Crystal record: ScNi2Si (P63/mmc)

The starting structure is a calculated one from the Alexandria database (agm002242485).

We optimised the atoms and lattice with plane-wave r2SCAN in our DFT code, keeping the symmetry. For comparison we relaxed it with PBEsol (our DFT code).

Computing times, on virtual CPUs of a shared AMD EPYC server
Method | k-points | One run
r2SCAN (our DFT code) | 12×12×5 | 45 s on 1 CPU
PBEsol (our DFT code) | 12×12×5 | 34 s on 1 CPU
SCAN (VASP) | 12×12×5 | not given
r2SCAN-L (VASP) | 12×12×5 | not given
HSE06 (our DFT code) | 10×10×4 | 39 s on 6 CPUs
HISS (our DFT code) | 10×10×4 | 37 s on 6 CPUs
PBEsol+DMFT (w2dynamics) | 14×14×6 | not given
One run is the wall time to compute the 8-atom cell from scratch, at fixed geometry with those k-points, plus any analysis of its bands, orbitals and charges, which differs between methods. DMFT's k-points and times are for primitive cells, which can have fewer atoms, and one run covers its bands and all the iterations of its loop.

The properties listed below are for a state with no moment on Ni. The resistivity is only the part that phonons cause in a perfect, ordered crystal, by the Boltzmann equation with harmonic phonons and no thermal expansion. In tests, half of 74 compounds measured 1.1 to 2 times r2SCAN's value, or 1.2 to 2.1 times PBEsol's, in part from their defects. A quarter measured more, carbides often several times as much, and a few about a third less than was computed. The mean over directions is the inverse of the mean conductivity, and is near a polycrystal's value.

The crystal is hexagonal (P63/mmc). Its primitive cell in extended XYZ format, in Å:
8
Lattice="3.908 0 0 -1.954 3.3845 0 0 0 8.232" pbc="T T T"
Si 0 0 0
Si 0 0 4.116
Sc 0 2.256 2.058
Sc 1.954 1.128 6.174
Ni 0 2.256 4.736
Ni 1.954 1.128 3.496
Ni 1.954 1.128 0.62
Ni 0 2.256 7.612

Property | Method and value
Formation energy (eV/atom) | r2SCAN gives −0.761, PBEsol gives −0.796
Volume per atom (Å³) | r2SCAN gives 13.61, PBEsol gives 13.40
Resistivity from phonons at 300 K (mean over directions), in μΩ cm | r2SCAN gives 13.6, PBEsol gives 13.8
Bulk modulus (GPa) | PBEsol gives 152

It has no band gap in r2SCAN, and the states at the Fermi level are mainly Ni d and Sc d. It has none in HSE06 or HISS either. Dynamical mean-field theory (PBEsol+DMFT in w2dynamics; U = 8.5 eV and J = 0.93 eV on Ni d) describes the paramagnet at 600 K. Such results depend on U and J. The paramagnet is a Fermi liquid. It has a mass enhancement of 1.1 and no large unscreened d moment.

At 0 K, r2SCAN finds no imaginary vibration in a supercell of 256 atoms.